Crystal record: B2CTe (I-42d)

B2CTe was built from B2CS (I-42d) by replacing S by Te.

How was it computed?
r2SCAN: meta-GGA DFT (VASP), gave the structure
HSE06: hybrid DFT (VASP), at the r2SCAN geometry

Computing times, on virtual CPUs of a shared Intel Xeon server
Method | k-points | One run
r2SCAN (VASP) | 8×8×8 | not given
SCAN (GPAW) | 8×8×8 | 2.3 min on 2 CPUs
LMBJ (VASP) | 8×8×8 | not given
M05 (VASP) | 5×5×5 | not given
HSE06 (VASP) | 5×5×5 | not given
One run is the wall time to compute the 8-atom cell from scratch, at fixed geometry with those k-points, plus any analysis of its bands, orbitals and charges, which differs between methods.

Spin-orbit coupling is left out of the gap, though the crystal holds Te. The formation energy's elemental references include diamond-cubic C. A mobility here is the drift mobility that phonons alone allow, with no impurities, defects or alloy disorder; a Hall mobility can be 0.6 to 2 times that. It is from the Boltzmann equation at the r2SCAN geometry, with bands fitted to a separate HSE06 run and spin–orbit coupling added. The phonons and couplings are PBEsol's, as the program for them takes no meta-GGA. The phonons are adjusted to match the speeds of sound and zone-centre vibrations of r2SCAN (VASP), and PBEsol's permittivity is lowered by a rule tuned to measured ones. In tests with r2SCAN the mobility was 0.7 to 1.2 times the highest measured one for the purest crystals (Si, Ge, GaAs and InP). Across 33 crystals this ratio was typically 1.3, as it was with PBEsol, and between 0.8 and 5 in four cases out of five. A change of under about 10% can be numerical.

Where are the atoms?
{"space_group": "I-42d (No. 122)", "abc_angstrom": [4.586, 4.586, 8.772], "angles": [90, 90, 90], "sites": [["B", "8d", 0.25, 0.3616, 0.375], ["C", "4a", 0, 0, 0], ["Te", "4b", 0, 0, 0.5]]}

What does the calculation predict?
Property | Method and value
Band gap (eV) | r2SCAN gives 0.45, HSE06 gives 0.93
Formation energy (eV/atom) | r2SCAN gives 0.456
Volume per atom (Å³) | r2SCAN gives 11.53
Electron mobility at 300 K (mean over directions), in cm²/(V s) | r2SCAN gives 739

In r2SCAN the valence edge is mainly C p, B p and Te p. M05 typically makes a semiconductor's gap 0.8 eV too wide. The hybrid M05 in the program VASP disagrees on the band gap, giving 1.38 eV. PBEsol in the program Quantum ESPRESSO disagrees on the band gap, giving 0.09 eV.

What is known of its stability?
At 0 K, r2SCAN finds no imaginary vibration at the zone centre. In r2SCAN it is unstable against its elements.